Computed properties of C3Si7 (I-4m2)

This crystal was modelled from Sn3Si7 (I-4m2; itself made from Si by substitution) by replacing Sn by C.

We optimised the atoms and lattice with plane-wave r2SCAN in VASP, keeping the symmetry. For comparison we relaxed it with the machine-learned potential PET-OMat-S.

Computing times, on virtual CPUs of a shared Intel Xeon server
Method | k-points | One run
r2SCAN (VASP) | 7×7×7 | 2.5 min on 1 CPU
PET-OMat-S | n/a | under 1 s on 1 CPU
One run is the wall time to compute the 10-atom cell from scratch, at fixed geometry with those k-points, plus any analysis of its bands, orbitals and charges, which differs between methods.

An atom moved by 1.2 Å as the cell relaxed, so its bonds may not be those that it was built with. A machine-learned potential finds that this structure, once disturbed, distorts and gains at least 301 meV per atom. The formation energy's elemental references include diamond-cubic C.

Property | r2SCAN | PET-OMat-S
Formation energy (eV/atom) | 0.769 | 0.715
Volume per atom (Å³) | 14.70 | 14.80

It has no band gap in r2SCAN.

At 0 K, PET-OMat-S finds it unstable, with imaginary vibration at the zone centre (down to 568i cm⁻¹). In r2SCAN it is unstable against its elements.

The crystal is tetragonal (I-4m2). Its primitive cell in POSCAR format:
C3Si7
1.0
0 -3.4191 0
0 0 3.4191
-12.5766 -1.7095 -1.7095
Si C
7 3
Direct
0.8678 0.6322 0.2644
0.8095 0.1905 0.381
0.4294 0.5706 0.1412
0.6322 0.8678 0.7356
0.5706 0.4294 0.8588
0.25 0.25 0.5
0.1905 0.8095 0.619
0.4663 0.0337 0.0675
0.0337 0.4663 0.9325
0 0 0